ZnPb2SiO5 (P3m1)

ZnPb2SiO5 was modelled from ZnGe2SnO5 (P3m1; itself made from Ge2Sb2Te5 by substitution) by replacing Ge by Pb, then replacing Sn by Si.

rev-vdW-DF2: plane-wave DFT (VASP), gave the structure

Computing times, on virtual CPUs of a shared server
Method | k-points | One run
rev-vdW-DF2 (VASP) | 10×10×2 | 1.8 min on 2 CPUs
One run is the wall time to compute the 9-atom cell from scratch, at fixed geometry with those k-points, plus any analysis of its bands, orbitals and charges, which differs between methods.

A machine-learned potential finds that this structure, once disturbed, distorts and gains at least 359 meV per atom. The density of states is a broadened average over interpolated bands, and can be 20% or more from the value at the Fermi level itself.

Trigonal, P3m1 (No. 156), with a = 3.162 Å, c = 15.005 Å
O 1a (0, 0, 0.0225), 1c (2/3, 1/3, 0.3035), 1b (1/3, 2/3, 0.7561), 1b (1/3, 2/3, 0.4091), 1c (2/3, 1/3, 0.5869)
Zn 1a (0, 0, 0.6100)
Pb 1b (1/3, 2/3, 0.1089), 1c (2/3, 1/3, 0.8428)
Si 1a (0, 0, 0.3603)

Property | rev-vdW-DF2
Formation energy (eV/atom) | −1.258
Volume per atom (Å³) | 14.43
Density of states at E_F (states/eV per atom) | 0.12

It has no band gap in rev-vdW-DF2.